Trigonal NbIr2Cu3Al2 from first principles

The starting structure is that of IrAl3 (P6_3/mmc), with 1/2 of the Al replaced by Cu and 1/6 of the Al replaced by Nb in one ordered arrangement.

The geometry is from r2SCAN (VASP, 500 eV cutoff) under symmetry constraints. Single-point runs followed with the hybrid HSE06 (VASP). Values from PBEsol (GPAW) and the machine-learned potential SevenNet-0 follow a separate relaxation.

Computing times, on virtual CPUs of a shared Intel Xeon server
Method | k-points | One run
r2SCAN (VASP) | 11×11×5 | not given
r2SCAN (GPAW) | 11×11×5 | 3.1 min on 8 CPUs
PBEsol (GPAW) | 11×11×5 | 2 min on 6 CPUs
TM (VASP) | 11×11×5 | not given
rSCAN (VASP) | 11×11×5 | not given
HSE06 (VASP) | 10×10×4 | not given
SevenNet-0 | n/a | under 1 s on 1 CPU
One run is the wall time to compute the 8-atom cell from scratch, at fixed geometry with those k-points, plus any analysis of its bands, orbitals and charges, which differs between methods. HSE06 (VASP) takes its exact exchange from every second k-point along each axis.

A machine-learned potential finds that this structure, once disturbed, distorts and gains at least 12 meV per atom. HSE06 tends to make a metal's bands too wide and its moments too large, so a GGA is often nearer to measurement. The density of states is a broadened average over interpolated bands, and can be 20% or more from the value at the Fermi level itself.

Method | Formation energy (eV/atom) | Volume per atom (Å³) | Bulk modulus (GPa) | Density of states at E_F (states/eV per atom)
r2SCAN | −0.327 | 14.65 | n/a | 0.49
HSE06 | n/a | n/a | n/a | 0.33
PBEsol | −0.241 | 14.53 | n/a | 0.53
SevenNet-0 | −0.352 | 14.91 | 164 | n/a

It has no band gap in r2SCAN, and the states at the Fermi level are mainly Ir d, Cu d and Nb d. It has none in HSE06 either.

At 0 K, SevenNet-0 finds a vibration that is very soft or unstable.

The crystal is trigonal (P3m1). Its primitive cell in JSON:
{"lattice_angstrom": [[4.1546, 0.0, 0.0], [-2.0773, 3.598, 0.0], [0.0, 0.0, 7.8407]], "species": ["Al", "Al", "Cu", "Cu", "Cu", "Nb", "Ir", "Ir"], "fractional": [[0.3333, 0.6667, 0.7306], [0.0, 0.0, 0.4253], [0.3333, 0.6667, 0.3591], [0.6667, 0.3333, 0.5561], [0.6667, 0.3333, 0.8912], [0.0, 0.0, 0.0769], [0.6667, 0.3333, 0.2174], [0.0, 0.0, 0.7434]]}